MgSn3Se4 (Pm-3m)

MgSn3Se4 was built from SnSe (Fm-3m) by replacing 25% of the Sn by Mg in an ordered pattern.

Method
The geometry is from PBE (VASP, 450 eV cutoff) under symmetry constraints. Values from the machine-learned potential MACE-MPA-0 follow a separate relaxation.

Computing times, on virtual CPUs of a shared server
Method | k-points | One run
PBE (VASP) | 6×6×6 | 62 s on 1 CPU
MACE-MPA-0 | n/a | under 1 s on 1 CPU
One run is the wall time to compute the 8-atom cell from scratch, at fixed geometry with those k-points, plus any analysis of its bands, orbitals and charges, which differs between methods.

A machine-learned potential finds that this structure, once disturbed, distorts and gains at least 8 meV per atom. The density of states is a broadened average over interpolated bands, and can be 20% or more from the value at the Fermi level itself.

Properties
Property | PBE | MACE-MPA-0
Formation energy (eV/atom) | −0.577 | −0.582
Volume per atom (Å³) | 26.39 | 26.21
Bulk modulus (GPa) | 50 | 48
Density of states within 0.4 eV of E_F (states/eV per atom) | 0.08 | n/a
Shear modulus (GPa) | 28 | 20
Debye temperature from elasticity (K) | 252 | 212

It has no band gap in PBE, and the states at the Fermi level are mainly Se p, Sn s and Sn p.

Stability
At 0 K, PBE finds it unstable, with imaginary vibration at the zone centre (down to 39i cm⁻¹), though local-orbital WC in the program SIESTA finds no imaginary vibration at the zone centre.

Structure
Cubic, Pm-3m (No. 221), with a = 5.955 Å
Se 1b (1/2, 1/2, 1/2), 3d (0, 0, 1/2)
Mg 1a (0, 0, 0)
Sn 3c (0, 1/2, 1/2)